Relaxed structures: NiCuAl

A uniaxial stress strained NiCuAl along [001]. Positive strain is tensile. Indices refer to the conventional cell of the ordered crystal (Cm). The atoms and the rest of the lattice relaxed, so that the only stress is the imposed one.

NiCuAl (Cm), -2.4% uniaxial strain along [001], relaxed in PBE:
{"group": "Cm", "cell": {"a": 10.96, "b": 2.712, "c": 5.078, "beta": 102.69}, "sites": [["Al", "2a", 0.1716, 0.5, 0.8607], ["Al", "2a", 0.4894, 0.5, 0.4731], ["Cu", "2a", 0.1674, 0.5, 0.3476], ["Cu", "2a", 0.3336, 0, 0.6711], ["Ni", "2a", 0.0036, 0, 0.9843], ["Ni", "2a", 0.3343, 0, 0.1633]]}

NiCuAl (Cm), -1.2% uniaxial strain along [001], relaxed in PBE:
{"group": "Cm", "cell": {"a": 10.846, "b": 2.721, "c": 5.14, "beta": 102.96}, "sites": [["Al", "2a", 0.1716, 0.5, 0.8611], ["Al", "2a", 0.4894, 0.5, 0.4729], ["Cu", "2a", 0.1675, 0.5, 0.3468], ["Cu", "2a", 0.3336, 0, 0.6714], ["Ni", "2a", 0.0035, 0, 0.9848], ["Ni", "2a", 0.3345, 0, 0.1629]]}

NiCuAl (Cm), +1.2% uniaxial strain along [001], relaxed in PBE:
{"group": "Cm", "cell": {"a": 10.584, "b": 2.745, "c": 5.265, "beta": 103.6}, "sites": [["Al", "2a", 0.1717, 0.5, 0.8621], ["Al", "2a", 0.4891, 0.5, 0.4726], ["Cu", "2a", 0.1679, 0.5, 0.3448], ["Cu", "2a", 0.3334, 0, 0.6722], ["Ni", "2a", 0.0031, 0, 0.9859], ["Ni", "2a", 0.3348, 0, 0.1623]]}

NiCuAl (Cm), +2.4% uniaxial strain along [001], relaxed in PBE:
{"group": "Cm", "cell": {"a": 10.384, "b": 2.775, "c": 5.327, "beta": 104.09}, "sites": [["Al", "2a", 0.0111, 0, 0.5271], ["Al", "2a", 0.3281, 0, 0.1373], ["Cu", "2a", 0.167, 0.5, 0.3277], ["Cu", "2a", 0.332, 0, 0.6566], ["Ni", "2a", 0.1648, 0.5, 0.8377], ["Ni", "2a", 0.4971, 0.5, 0.0136]]}

NiCuAl (Cm), +2.4% uniaxial strain along [001], other dimensions held, relaxed in PBE:
{"group": "Cm", "cell": {"a": 10.739, "b": 2.73, "c": 5.327, "beta": 103.56}, "sites": [["Al", "2a", 0.0114, 0, 0.5288], ["Al", "2a", 0.3286, 0, 0.1369], ["Cu", "2a", 0.1665, 0.5, 0.3268], ["Cu", "2a", 0.3319, 0, 0.6549], ["Ni", "2a", 0.1651, 0.5, 0.8385], ["Ni", "2a", 0.4965, 0.5, 0.0141]]}
